Triclinic Cs4CaCo3F12 from first principles

The starting structure is that of Cs4CaMg3F12 (R-3m), with Mg replaced by Co.

Method
VASP relaxed the atoms and the lattice in PBE+U, with PBE PAW potentials (F, Ca_pv, Co, Cs_sv), a 520 eV cutoff, Gaussian smearing of 0.05 eV, U = 3.32 eV on Co d and 4×4×4 k-points along the computed cell's own vectors. r2SCAN was run once at that geometry, with no U, from the same starting spins. The spins are collinear and spin–orbit coupling is left out, so no moment has an orbital part. An atom's moment is the part within a sphere round it, so the atoms' moments needn't add up to the cell's. In a test, such moments on V to Ni lay typically 0.2 to 0.4 μB from measured ordered moments. In a test, a search of spin orders like the one below ended with antiparallel spins for three in four known antiferromagnets, and with parallel ones for seven in eight ferromagnets.

Computing times, on virtual CPUs of a shared Intel Xeon server
Method | k-points | Work | Runs | Total CPU time
PBE+U (VASP) | 4×4×4 | 1 cell of 20 atoms, relaxed | 14 | 31 h
r2SCAN (VASP) | 4×4×4 | 1 cell of 20 atoms, fixed geometry | 1 | 33 h
A total includes any relaxation, mostly from another method's geometry, and further runs for band edges, spin states, other properties or references, whose cells and meshes can differ.

The relaxed crystal lies within 0.1 Å of the higher symmetry R-3m. In a test of crystals so near a higher symmetry, about one in twenty had stopped over 1 meV per atom short of its minimum. The PBE+U formation energy is against the pure elements, each relaxed by the same method but with no U on Co. It includes the fitted corrections of Wang et al. (2021) that the Materials Project uses: −0.462 eV for each F and −1.638 eV for each Co. In a test on known compounds, such values lay typically 0.05 eV per atom from measured enthalpies, and over 0.18 in one case of ten. It doesn't show whether the crystal is stable against other compounds.

Structure
The crystal is triclinic (P1). Its 20-atom cell in POSCAR format:
Cs4CaCo3F12
1.0
-6.3503 0.0017 0.0039
3.1766 -5.5026 0.0024
3.1684 1.825 10.258
F Ca Co Cs
12 1 3 4
Direct
0.9113 0.6979 0.1255
0.4287 0.216 0.1245
0.9108 0.2158 0.1245
0.5707 0.7873 0.8761
0.0905 0.3078 0.8756
0.0903 0.7867 0.8752
0.196 0.5981 0.3681
0.7693 0.5983 0.3685
0.7691 0.1732 0.3669
0.2317 0.829 0.6318
0.2294 0.405 0.63
0.8048 0.4032 0.6306
0.0002 0.0011 0.9994
0.9993 0.5014 0.4985
0.8169 0.4092 0.2257
0.1825 0.5916 0.7709
0.2613 0.1329 0.3907
0.7369 0.869 0.6057
0.4309 0.7167 0.1461
0.5688 0.2839 0.8508

Spin moments in μB, in the same order of atoms:
PBE+U: 0.03 0.03 0.03 −0.03 −0.03 −0.03 0.06 0.06 0.06 0.00 0.00 0.01 0.00 2.78 2.79 −2.79 0.00 0.00 0.00 0.00
r2SCAN: 0.04 0.04 0.04 −0.03 −0.03 −0.03 0.07 0.07 0.07 0.00 0.01 0.01 0.00 2.75 2.75 −2.76 0.00 0.00 0.00 0.00

Results
Net spin moment of the 20-atom cell: PBE+U gives 3.00 μB, r2SCAN gives 3.00 μB
Formation energy: PBE+U gives −2.931 eV/atom
Volume: PBE+U gives 17.93 Å³ per atom

In PBE+U the state given has antiparallel spins that don't cancel, and a gap at the computed k-points. Its spins started with sizes of 4 μB on Co. The crystal was first relaxed from a start with parallel spins, and two other patterns of signs were then tried at that geometry. The lower lay 52 meV per atom of Co below the first state, so it was relaxed in its turn and was taken further. The first had parallel spins, with a net moment of 9.00 μB for this cell. An order that wasn't tried may lie lower. While the symmetry was kept, the lowest of these states had partly filled d levels and no gap. So it was relaxed again with no symmetry, which lets the d orbitals fill otherwise. That lowered it by 134 meV per atom, and gave the structure and values here. The orders weren't compared again. Any distortions of under 0.02 Å were then averaged out. The crystal started in the space group R-3m and ended in P1. That change may belong to this one state at 0 K, and need not be seen in a sample.